PdNiSeTe (P3m1)

The starting structure is that of PdTe (P6_3/mmc), with half of the Te replaced by Se and half of the Pd replaced by Ni in one ordered arrangement.

Structure relaxed by PBE in the program Quantum ESPRESSO. Relaxed separately: the machine-learned potential PET-OMat-S.

Computing times, on virtual CPUs of a shared server
Method | k-points | One run
PBE (Quantum ESPRESSO) | 10×10×6 | 98 s on 4 CPUs
PET-OMat-S | n/a | under 1 s on 1 CPU
One run is the wall time to compute the 4-atom cell from scratch, at fixed geometry with those k-points, plus any analysis of its bands, orbitals and charges, which differs between methods.

The density of states is a broadened average over interpolated bands, and can be 20% or more from the value at the Fermi level itself. The properties listed below are for a state with no moment on Ni. The Fermi velocity is from interpolated bands, which at times puts it 10 to 20% too low.

The crystal is trigonal (P3m1). Its primitive cell in JSON:
{"lattice_angstrom": [[3.9717, 0.0, 0.0], [-1.9858, 3.4396, 0.0], [0.0, 0.0, 5.5372]], "species": ["Ni", "Se", "Pd", "Te"], "fractional": [[0.0, 0.0, 0.5109], [0.6667, 0.3333, 0.7185], [0.0, 0.0, 0.9964], [0.3333, 0.6667, 0.2742]]}

Property | Method and value
Formation energy (eV/atom) | PBE gives −0.210, PET-OMat-S gives −0.256
Volume per atom (Å³) | PBE gives 18.91, PET-OMat-S gives 18.71
Bulk modulus (GPa) | PET-OMat-S gives 101
Density of states at E_F (states/eV per atom) | PBE gives 0.60
Highest phonon at Γ (cm⁻¹) | PET-OMat-S gives 192
Mean Fermi velocity (10⁵ m/s) | PBE gives 4.3

It has no band gap in PBE.

At 0 K, PBE in the program VASP finds no imaginary vibration at the zone centre.